Crystal record: BaAu3Si (Pm-3m)

This crystal was built from BaAu3Si (I4mm) by relaxing it anew from a structure of space group Pm-3m.

Structure relaxed by r2SCAN in our DFT code. Relaxed separately: PBEsol (our DFT code).

Computing times, on virtual CPUs of a shared AMD EPYC server
Method | k-points | One run
r2SCAN (our DFT code) | 8×8×8 | 29 s on 1 CPU
r2SCAN (VASP) | 8×8×8 | not given
PBEsol (our DFT code) | 8×8×8 | 23 s on 1 CPU
r2SCAN+D4 (VASP) | 8×8×8 | not given
OFR2 (VASP) | 8×8×8 | not given
HSE06 (our DFT code) | 7×7×7 | 30 s on 4 CPUs
One run is the wall time to compute the 5-atom cell from scratch, at fixed geometry with those k-points, plus any analysis of its bands, orbitals and charges, which differs between methods.

A machine-learned potential finds that this structure, once disturbed, distorts and gains at least 60 meV per atom. The plasma energy is the unscreened one, from the bands' slopes on the Fermi surface, which was sampled on a fine grid of its own, and not on the k-mesh. It is not the plasmon's energy, which is shifted by transitions between bands. Among metals that have been measured, Drude fits to optical data mostly come within 10% of such values for simple and noble metals. They are up to about 40% lower for transition metals and their compounds, and lower still for strongly correlated ones. Spin-orbit coupling can matter with Au: in tests on metals with 5d elements, it lowered the plasma energy by 5% typically and 17% at most. The product ρλ of resistivity and mean free path follows from the Fermi surface alone, which was sampled on a fine grid of its own, and not on the k-mesh. It assumes one mean free path λ for all electrons, and gives neither ρ nor λ by itself. The smaller it is, the less resistivity a thin film's or wire's surfaces add. As a guide to real films it is rough: among metals that have been measured, fits to resistivity against thickness match it for some, and are larger for most, at times tenfold. Spin-orbit coupling can matter with Au: in tests on W and Pt, it raised ρλ by 10 to 25%.

The crystal is cubic (Pm-3m). Its primitive cell in JSON:
{"lattice_angstrom": [[4.9566, 0.0, 0.0], [0.0, 4.9566, 0.0], [0.0, 0.0, 4.9566]], "species": ["Si", "Ba", "Au", "Au", "Au"], "fractional": [[0.5, 0.5, 0.5], [0.0, 0.0, 0.0], [0.0, 0.5, 0.5], [0.5, 0.0, 0.5], [0.5, 0.5, 0.0]]}

Method | Formation energy (eV/atom) | Volume per atom (Å³) | Drude plasma energy (mean over directions), in eV | Resistivity times mean free path, ρλ (mean over directions), in 10⁻¹⁶ Ω m²
r2SCAN | −0.532 | 24.35 | 6.16 | 14.4
PBEsol | −0.465 | 23.55 | 6.07 | 13.6

It has no band gap in r2SCAN. It has none in HSE06 either.

A sample of this composition has been made, with a cell that fits P4/nmm (Zeiringer et al., 2012).

At 0 K, PBEsol finds it unstable, with imaginary vibration at the zone centre (down to 84i cm⁻¹). In r2SCAN another structure, of space group R3m, lies 80 meV/atom lower.